Relaxed structures: Si5C4Ge

In Si5C4Ge, every Si atom was replaced by Sn or Pb. Each began in the structure of Si5C4Ge, and the atoms and the lattice relaxed within its symmetry.

Pb5C4Ge (R3m), unstable to distortion according to a learned potential, relaxed in PBEsol (Quantum ESPRESSO):
{"group": "R3m", "cell": {"a": 3.819, "c": 49.085}, "sites": [["C", "3a", 0, 0, 0.2075], ["C", "3a", 0, 0, 0.3929], ["C", "3a", 0, 0, 0.6026], ["C", "3a", 0, 0, 0.9976], ["Ge", "3a", 0, 0, 0.8026], ["Pb", "3a", 0, 0, 0.0442], ["Pb", "3a", 0, 0, 0.2547], ["Pb", "3a", 0, 0, 0.4389], ["Pb", "3a", 0, 0, 0.6494], ["Pb", "3a", 0, 0, 0.8596]]}
